Computed properties of MoCuCo2 (P4/mmm)

MoCuCo2 was built from TaRuCo2 (P4/mmm; itself made from TaCo3 by substitution) by replacing Ru by Cu, then replacing Ta by Mo.

VASP relaxed the cell in PBEsol, with PBE PAW potentials (Co, Cu, Mo_sv), a 500 eV cutoff, Gaussian smearing of 0.1 eV. That geometry also served for r2SCAN (GPAW). A copy was also relaxed with the machine-learned potential SevenNet-0.

Computing times, on virtual CPUs of a shared server
Method | k-points | One run
PBEsol (VASP) | 10×10×11 | not given
r2SCAN (GPAW) | 10×10×11 | 1.9 min on 6 CPUs
SevenNet-0 | n/a | under 1 s on 1 CPU
One run is the wall time to compute the 4-atom cell from scratch, at fixed geometry with those k-points, plus any analysis of its bands, orbitals and charges, which differs between methods.

The density of states is a broadened average over interpolated bands, and can be 20% or more from the value at the Fermi level itself. The properties listed below are for a state with no moment on Co. The Fermi velocity is from interpolated bands, which at times puts it 10 to 20% too low.

Tetragonal, P4/mmm (No. 123), with a = 3.698 Å, c = 3.373 Å
Co 2e (0, 1/2, 1/2)
Cu 1c (1/2, 1/2, 0)
Mo 1a (0, 0, 0)

Property | Method and value
Formation energy (eV/atom) | PBEsol gives 0.159, SevenNet-0 gives 0.092
Volume per atom (Å³) | PBEsol gives 11.53, SevenNet-0 gives 12.16
Bulk modulus (GPa) | SevenNet-0 gives 224
Density of states at E_F (states/eV per atom) | PBEsol gives 1.12, r2SCAN gives 0.99
Highest phonon at Γ (cm⁻¹) | PBEsol gives 268, SevenNet-0 gives 256
Mean Fermi velocity (10⁵ m/s) | PBEsol gives 2.6, r2SCAN gives 2.8

It has no band gap in PBEsol, and the states at the Fermi level are mainly Co d and Mo d. The force field EAM has no result, as it relaxes the crystal to another structure.

At 0 K, PBEsol finds no imaginary vibration at the zone centre. In PBEsol it is unstable against its elements.